Relaxed structures: Hf3P2

In Hf3P2, one Hf atom in 24 (site 1 of 3) was replaced by Nb or W. All runs used one cell of 40 atoms, in which the atoms and the lattice relaxed.

Nb substituting for Hf (site 1 of 3) in Hf3P2 (Pnma), 1 in 24, relaxed in PBEsol:
40
Lattice="0 -7.1206 0 10.0624 0 0.0034 0.0033 3.5603 9.7148" pbc="T T T"
Hf 3.78 -4.45 0.648
Hf 3.773 -0.89 0.62
Hf 0.473 -4.45 1.213
Hf 0.477 -0.89 1.213
P 5.303 -6.239 1.749
P 5.303 -2.662 1.749
Hf 7.892 -6.225 1.975
Hf 7.892 -2.676 1.975
Hf 2.859 -2.669 2.893
Hf 2.859 0.889 2.893
P 0.28 -2.669 3.114
P 0.28 0.889 3.114
Hf 5.494 -4.45 3.64
Hf 5.493 -0.89 3.647
Hf 8.826 -4.45 4.231
Hf 8.825 -0.89 4.223
P 3.081 -4.45 4.869
P 6.985 -2.669 4.864
P 3.078 -0.89 4.873
P 6.985 0.889 4.864
Hf 1.249 -2.677 5.517
Hf 1.249 0.896 5.517
Hf 4.564 -2.673 6.097
Hf 4.564 0.893 6.097
P 9.789 -4.45 6.607
P 9.796 -0.89 6.605
Hf 7.2 -4.45 6.838
Hf 7.207 -0.89 6.84
Hf 2.19 -0.89 7.742
Nb 2.157 2.67 7.701
P 4.767 -0.89 7.984
P 4.713 2.67 7.973
Hf 9.615 -2.675 8.484
Hf 9.615 0.895 8.484
Hf 6.274 -2.683 9.083
Hf 6.274 0.903 9.083
P 1.963 -2.676 9.675
P 8.113 -0.89 9.711
P 1.963 0.896 9.675
P 8.121 2.67 9.714

W substituting for Hf (site 1 of 3) in Hf3P2 (Pnma), 1 in 24, relaxed in PBEsol:
40
Lattice="0 -7.1119 0 10.0377 0 0.0123 0.012 3.5559 9.7048" pbc="T T T"
Hf 3.757 -0.889 0.632
Hf 3.765 -4.445 0.653
Hf 0.488 -4.445 1.192
Hf 0.49 -0.889 1.194
P 5.289 -6.233 1.763
P 5.289 -2.657 1.763
Hf 7.879 -6.215 1.979
Hf 7.879 -2.675 1.979
Hf 2.855 -2.665 2.906
Hf 2.855 0.887 2.906
P 0.286 -2.669 3.103
P 0.286 0.891 3.103
Hf 5.489 -4.445 3.652
Hf 5.485 -0.889 3.663
Hf 8.811 -4.445 4.242
Hf 8.814 -0.889 4.227
P 3.083 -4.445 4.86
P 6.975 -2.664 4.876
P 3.071 -0.889 4.884
P 6.975 0.886 4.876
Hf 1.253 -2.687 5.527
Hf 1.253 0.909 5.527
Hf 4.547 -2.674 6.108
Hf 4.547 0.896 6.108
P 9.77 -4.445 6.616
P 9.783 -0.889 6.607
Hf 7.175 -4.445 6.843
Hf 7.196 -0.889 6.849
W 2.156 2.667 7.643
Hf 2.197 -0.889 7.718
P 4.766 -0.889 7.985
P 4.654 2.667 7.978
Hf 9.606 -2.674 8.479
Hf 9.606 0.896 8.479
Hf 6.254 -2.694 9.085
Hf 6.254 0.916 9.085
P 1.985 -2.686 9.62
P 1.985 0.908 9.62
P 8.097 -0.889 9.705
P 8.111 2.667 9.714
